Computed properties of Si4C2SnGe (I-4)

This crystal was derived from Si2CGe (I-42d; itself made from SiC by substitution) by replacing 50% of the Ge by Sn in an ordered pattern.

We optimised the atoms and lattice with plane-wave PBEsol in VASP, keeping the symmetry. We then ran the hybrid HSE06 (VASP) on the result. For comparison we relaxed it with the machine-learned potential MACE-MPA-0.

Computing times, on virtual CPUs of a shared server
Method | k-points | One run
PBEsol (VASP) | 6×6×6 | 1.9 min on 1 CPU
r2SCAN+D3(BJ) (VASP) | 6×6×6 | 3.8 min on 1 CPU
HSE06 (VASP) | 4×4×4 | 5.7 min on 6 CPUs
MACE-MPA-0 | n/a | under 1 s on 1 CPU
One run is the wall time to compute the 8-atom cell from scratch, at fixed geometry with those k-points, plus any analysis of its bands, orbitals and charges, which differs between methods.

The formation energy's elemental references include diamond-cubic C.

The crystal is tetragonal (I-4). Its primitive cell in JSON:
{"lattice_angstrom": [[-4.8429, 2.5511, -2.5511], [-4.8429, -2.5511, 2.5511], [4.8429, 2.5511, 2.5511]], "species": ["C", "C", "Si", "Si", "Si", "Si", "Sn", "Ge"], "fractional": [[0.25, 0.75, 0.5], [0.5, 0.5, 0.0], [0.8819, 0.784, 0.4244], [0.3596, 0.4575, 0.5756], [0.5425, 0.1181, 0.9022], [0.216, 0.6404, 0.0978], [0.75, 0.25, 0.5], [0.0, 0.0, 0.0]]}

At 0 K, PBEsol finds no imaginary vibration at the zone centre. In PBEsol it is unstable against its elements.

Band gap (eV): PBEsol gives 0.02, HSE06 gives 0.62
Formation energy (eV/atom): PBEsol gives 0.221, MACE-MPA-0 gives 0.278
Volume per atom (Å³): PBEsol gives 15.76, MACE-MPA-0 gives 16.10
Bulk modulus (GPa): PBEsol gives 122, MACE-MPA-0 gives 103

The tight-binding model GFN1-xTB has no result, as it failed a test of convergence.